Relaxed structures: ZrIr2Co

In ZrIr2Co, a fraction x of the Zr atoms was replaced by Sc. Every composition used one cell of 12 atoms with 3 of these sites, and the atoms and the lattice relaxed.

ZrIr2Co (C2/m), relaxed in r2SCAN (our DFT code):
{"group": "C2/m", "cell": {"a": 5.511, "b": 5.512, "c": 3.847, "beta": 90.01}, "sites": [["Co", "2b", 0, 0.5, 0], ["Ir", "4f", 0.25, 0.25, 0.5], ["Zr", "2a", 0, 0, 0]]}

ZrIr2Co (C2/m), relaxed in BEEF-vdW (VASP):
{"group": "C2/m", "cell": {"a": 5.558, "b": 5.56, "c": 3.888, "beta": 90.01}, "sites": [["Co", "2b", 0, 0.5, 0], ["Ir", "4f", 0.25, 0.25, 0.5], ["Zr", "2a", 0, 0, 0]]}

ZrIr2Co (C2/m), relaxed in r2SCAN+rVV10 (our DFT code):
{"group": "C2/m", "cell": {"a": 5.494, "b": 5.494, "c": 3.837, "beta": 90.01}, "sites": [["Co", "2b", 0, 0.5, 0], ["Ir", "4f", 0.25, 0.25, 0.5], ["Zr", "2a", 0, 0, 0]]}

ZrIr2Co (C2/m), relaxed in HSE06 (our DFT code):
{"group": "C2/m", "cell": {"a": 5.498, "b": 5.499, "c": 3.817, "beta": 90.03}, "sites": [["Co", "2b", 0, 0.5, 0], ["Ir", "4f", 0.25, 0.25, 0.5], ["Zr", "2a", 0, 0, 0]]}

Zr2ScIr6Co3 (C2/m), spin-polarized, relaxed in PBEsol (our DFT code):
{"group": "C2/m", "cell": {"a": 9.393, "b": 5.457, "c": 6.658, "beta": 90.52}, "sites": [["Co", "2b", 0, 0.5, 0], ["Co", "4i", 0.1665, 0, 0.6675], ["Ir", "4e", 0.25, 0.25, 0], ["Ir", "8j", 0.0828, 0.2489, 0.3314], ["Sc", "2a", 0, 0, 0], ["Zr", "4i", 0.1666, 0.5, 0.6644]]}

Zr2ScIr6Co3 (C2/m), spin-polarized, relaxed in BEEF-vdW (VASP):
{"group": "C2/m", "cell": {"a": 9.517, "b": 5.555, "c": 6.762, "beta": 90.89}, "sites": [["Co", "2b", 0, 0.5, 0], ["Co", "4i", 0.1667, 0, 0.6675], ["Ir", "4e", 0.25, 0.25, 0], ["Ir", "8j", 0.0829, 0.2489, 0.3316], ["Sc", "2a", 0, 0, 0], ["Zr", "4i", 0.1666, 0.5, 0.6641]]}

Zr2ScIr6Co3 (C2/m), spin-polarized, relaxed in r2SCAN+rVV10 (our DFT code):
{"group": "C2/m", "cell": {"a": 9.343, "b": 5.639, "c": 6.755, "beta": 93.68}, "sites": [["Co", "2b", 0, 0.5, 0], ["Co", "4i", 0.1653, 0, 0.6688], ["Ir", "4e", 0.25, 0.25, 0], ["Ir", "8j", 0.0838, 0.2486, 0.332], ["Sc", "2a", 0, 0, 0], ["Zr", "4i", 0.1654, 0.5, 0.6651]]}

Zr2ScIr6Co3 (C2/m), spin-polarized, relaxed in HSE06 (our DFT code) (doubtful: it relaxed to a cell whose proportions differ from the given one's by over 8%):
{"group": "C2/m", "cell": {"a": 9.101, "b": 5.944, "c": 6.845, "beta": 100.09}, "sites": [["Co", "2b", 0, 0.5, 0], ["Co", "4i", 0.1637, 0, 0.667], ["Ir", "4e", 0.25, 0.25, 0], ["Ir", "8j", 0.0858, 0.2503, 0.3331], ["Sc", "2a", 0, 0, 0], ["Zr", "4i", 0.1649, 0.5, 0.6682]]}

ZrSc2Ir6Co3 (C2/m), spin-polarized, relaxed in PBEsol (our DFT code):
{"group": "C2/m", "cell": {"a": 9.338, "b": 5.451, "c": 6.636, "beta": 90.91}, "sites": [["Co", "2c", 0, 0, 0.5], ["Co", "4i", 0.1667, 0.5, 0.1655], ["Ir", "4f", 0.25, 0.25, 0.5], ["Ir", "8j", 0.084, 0.2486, 0.8355], ["Sc", "4i", 0.1666, 0, 0.1695], ["Zr", "2d", 0, 0.5, 0.5]]}

ZrSc2Ir6Co3 (C2/m), spin-polarized, relaxed in r2SCAN+rVV10 (our DFT code):
{"group": "C2/m", "cell": {"a": 9.308, "b": 5.617, "c": 6.729, "beta": 93.67}, "sites": [["Co", "2c", 0, 0, 0.5], ["Co", "4i", 0.1681, 0.5, 0.1646], ["Ir", "4f", 0.25, 0.25, 0.5], ["Ir", "8j", 0.0825, 0.2481, 0.8347], ["Sc", "4i", 0.1687, 0, 0.1684], ["Zr", "2d", 0, 0.5, 0.5]]}

ScIr2Co (C2/m), spin-polarized, relaxed in r2SCAN (our DFT code):
{"group": "C2/m", "cell": {"a": 5.621, "b": 5.62, "c": 3.7, "beta": 90.02}, "sites": [["Co", "2b", 0, 0.5, 0], ["Ir", "4f", 0.25, 0.25, 0.5], ["Sc", "2a", 0, 0, 0]]}

ScIr2Co (started in C2/m), spin-polarized, relaxed in PBEsol (our DFT code):
{"group": "Cmmm", "cell": {"a": 5.445, "b": 5.446, "c": 3.755}, "sites": [["Co", "2b", 0, 0.5, 0], ["Ir", "4f", 0.25, 0.25, 0.5], ["Sc", "2a", 0, 0, 0]]}

ScIr2Co (started in C2/m), spin-polarized, relaxed in BEEF-vdW (VASP):
{"group": "Cmmm", "cell": {"a": 5.55, "b": 5.553, "c": 3.795}, "sites": [["Co", "2b", 0, 0.5, 0], ["Ir", "4f", 0.25, 0.25, 0.5], ["Sc", "2a", 0, 0, 0]]}

ScIr2Co (C2/m), spin-polarized, relaxed in r2SCAN+rVV10 (our DFT code):
{"group": "C2/m", "cell": {"a": 5.596, "b": 5.596, "c": 3.689, "beta": 90.02}, "sites": [["Co", "2b", 0, 0.5, 0], ["Ir", "4f", 0.25, 0.25, 0.5], ["Sc", "2a", 0, 0, 0]]}
